Relaxed structures: Au2In3

The amount of Ag in Au2In3 was varied, by putting it in place of one Au atom in cells of 30, 15 and 10 atoms. In each cell the atoms and the lattice relaxed.

Au2In3 (P-3m1), relaxed in vdW-DF3-opt2 (Quantum ESPRESSO):
{"group": "P-3m1", "cell": {"a": 4.601, "c": 6.455}, "sites": [["Au", "2d", "1/3", "2/3", 0.2024], ["In", "1a", 0, 0, 0], ["In", "2d", "1/3", "2/3", 0.6581]]}

Au2In3 (P-3m1), relaxed in SCAN+rVV10 (VASP):
{"group": "P-3m1", "cell": {"a": 4.513, "c": 6.324}, "sites": [["Au", "2d", "1/3", "2/3", 0.2078], ["In", "1a", 0, 0, 0], ["In", "2d", "1/3", "2/3", 0.6611]]}

Au2In3 (P-3m1), relaxed in HSE06 (our DFT code):
{"group": "P-3m1", "cell": {"a": 4.589, "c": 6.399}, "sites": [["Au", "2d", "1/3", "2/3", 0.2014], ["In", "1a", 0, 0, 0], ["In", "2d", "1/3", "2/3", 0.6588]]}

Ag substituting for Au in Au2In3 (P-3m1), 8.33% Ag, relaxed in r2SCAN (our DFT code):
{"group": "P31m", "cell": {"a": 7.915, "c": 12.809}, "sites": [["Ag", "1a", 0, 0, 0.0591], ["Au", "1a", 0, 0, 0.5854], ["Au", "2b", "1/3", "2/3", 0.116], ["Au", "2b", "1/3", "2/3", 0.6109], ["Au", "3c", 0, 0.3208, 0.8996], ["Au", "3c", 0, 0.3247, 0.3986], ["In", "1a", 0, 0, 0.3132], ["In", "1a", 0, 0, 0.8129], ["In", "2b", "1/3", "2/3", 0.3356], ["In", "2b", "1/3", "2/3", 0.8338], ["In", "3c", 0, 0.3187, 0.1715], ["In", "3c", 0, 0.3287, 0.6732], ["In", "3c", 0, 0.6445, 0.0016], ["In", "3c", 0, 0.6576, 0.5011]]}

Ag substituting for Au in Au2In3 (P-3m1), 8.33% Ag, relaxed in PBEsol (our DFT code):
{"group": "P31m", "cell": {"a": 7.876, "c": 12.586}, "sites": [["Ag", "1a", 0, 0, 0.0544], ["Au", "1a", 0, 0, 0.5761], ["Au", "2b", "1/3", "2/3", 0.1138], ["Au", "2b", "1/3", "2/3", 0.6095], ["Au", "3c", 0, 0.3178, 0.9028], ["Au", "3c", 0, 0.3223, 0.4022], ["In", "1a", 0, 0, 0.3122], ["In", "1a", 0, 0, 0.8089], ["In", "2b", "1/3", "2/3", 0.3359], ["In", "2b", "1/3", "2/3", 0.8349], ["In", "3c", 0, 0.3177, 0.1716], ["In", "3c", 0, 0.3273, 0.6731], ["In", "3c", 0, 0.6443, 0.0022], ["In", "3c", 0, 0.6541, 0.5015]]}

Ag substituting for Au in Au2In3 (P-3m1), 8.33% Ag, relaxed in HSE06 (our DFT code):
{"group": "P31m", "cell": {"a": 7.957, "c": 12.731}, "sites": [["Ag", "1a", 0, 0, 0.0544], ["Au", "1a", 0, 0, 0.5769], ["Au", "2b", "1/3", "2/3", 0.1151], ["Au", "2b", "1/3", "2/3", 0.6104], ["Au", "3c", 0, 0.3183, 0.9013], ["Au", "3c", 0, 0.3229, 0.4018], ["In", "1a", 0, 0, 0.3123], ["In", "1a", 0, 0, 0.8086], ["In", "2b", "1/3", "2/3", 0.3369], ["In", "2b", "1/3", "2/3", 0.835], ["In", "3c", 0, 0.3193, 0.1722], ["In", "3c", 0, 0.3278, 0.6725], ["In", "3c", 0, 0.6433, 0.0017], ["In", "3c", 0, 0.6543, 0.5016]]}

Ag substituting for Au in Au2In3 (P-3m1), 16.7% Ag, relaxed in r2SCAN (our DFT code):
15
Lattice="-2.2916 -3.9692 6.3867 4.5832 0 6.3867 -2.2916 3.9692 6.3867" pbc="T T T"
In 0.079 0.06 6.386
In -2.279 3.871 6.386
Ag -2.292 -1.323 7.438
Au 2.292 -1.323 7.764
Au 0 2.646 7.811
In -0.042 -2.613 8.573
In -2.299 1.271 8.573
In 2.341 1.343 8.573
In -2.292 -1.323 10.505
In 2.292 -1.323 10.607
In 0 2.646 10.662
Au 0.01 -2.613 11.486
Au -2.325 1.316 11.486
Au 2.315 1.298 11.486
In -0.091 0.038 12.772

Ag substituting for Au in Au2In3 (P-3m1), 16.7% Ag, relaxed in PBEsol (our DFT code):
15
Lattice="-2.2921 -3.97 6.1996 4.5842 0 6.1996 -2.2921 3.97 6.1996" pbc="T T T"
In 0.069 0.055 6.2
In -2.278 3.883 6.2
Ag -2.292 -1.323 7.191
Au 2.292 -1.323 7.475
Au 0 2.647 7.526
In -0.042 -2.618 8.322
In -2.296 1.272 8.322
In 2.338 1.345 8.322
In -2.292 -1.323 10.212
In 2.292 -1.323 10.273
In 0 2.647 10.348
Au 0.024 -2.612 11.2
Au -2.334 1.327 11.2
Au 2.31 1.285 11.2
In -0.082 0.032 12.4

Ag substituting for Au in Au2In3 (P-3m1), 16.7% Ag, relaxed in HSE06 (our DFT code):
15
Lattice="-2.3171 -4.0134 6.2699 4.6342 0 6.2699 -2.3171 4.0134 6.2699" pbc="T T T"
In 0.079 0.064 6.262
In -2.301 3.914 6.262
Ag -2.317 -1.338 7.262
Au 2.317 -1.338 7.576
Au 0 2.676 7.628
In -0.036 -2.649 8.416
In -2.322 1.293 8.416
In 2.358 1.356 8.416
In -2.317 -1.338 10.336
In 2.317 -1.338 10.396
In 0 2.676 10.473
Au 0.026 -2.639 11.32
Au -2.362 1.342 11.32
Au 2.336 1.297 11.32
In -0.094 0.036 12.532

Ag substituting for Au in Au2In3 (P-3m1), 25% Ag, relaxed in r2SCAN (our DFT code):
10
Lattice="4.5999 0 0 -2.3 3.9837 0 0 0 12.6619" pbc="T T T"
Ag 0 2.656 1.237
In 2.3 1.328 2.176
In 0 2.656 4.154
Au 2.3 1.328 5.062
In 0 0 6.334
Au 0 2.656 7.655
In 2.3 1.328 8.497
In 0 2.656 10.517
Au 2.3 1.328 11.394
In 0 0 12.614

Ag substituting for Au in Au2In3 (P-3m1), 25% Ag, relaxed in PBEsol (our DFT code):
10
Lattice="4.5782 0 0 -2.2891 3.9649 0 0 0 12.4228" pbc="T T T"
Ag 0 2.643 1.174
In 2.289 1.322 2.135
In 0 2.643 4.068
Au 2.289 1.322 5.004
In 0 0 6.211
Au 0 2.643 7.46
In 2.289 1.322 8.342
In 0 2.643 10.309
Au 2.289 1.322 11.226
In 0 0 12.396

Ag substituting for Au in Au2In3 (P-3m1), 25% Ag, relaxed in vdW-DF3-opt2 (Quantum ESPRESSO):
10
Lattice="4.6258 0 0 -2.3129 4.006 0 0 0 12.7223" pbc="T T T"
Ag 0 2.671 1.225
In 2.313 1.335 2.186
In 0 2.671 4.163
Au 2.313 1.335 5.107
In 0 0 6.361
Au 0 2.671 7.654
In 2.313 1.335 8.547
In 0 2.671 10.556
Au 2.313 1.335 11.477
In 0 0 12.696

Ag substituting for Au in Au2In3 (P-3m1), 25% Ag, relaxed in HSE06 (our DFT code):
10
Lattice="4.6416 0 0 -2.3208 4.0197 0 0 0 12.4922" pbc="T T T"
Ag 0 2.68 1.184
In 2.321 1.34 2.156
In 0 2.68 4.116
Au 2.321 1.34 5.035
In 0 0 6.246
Au 0 2.68 7.519
In 2.321 1.34 8.371
In 0 2.68 10.377
Au 2.321 1.34 11.274
In 0 0 12.429
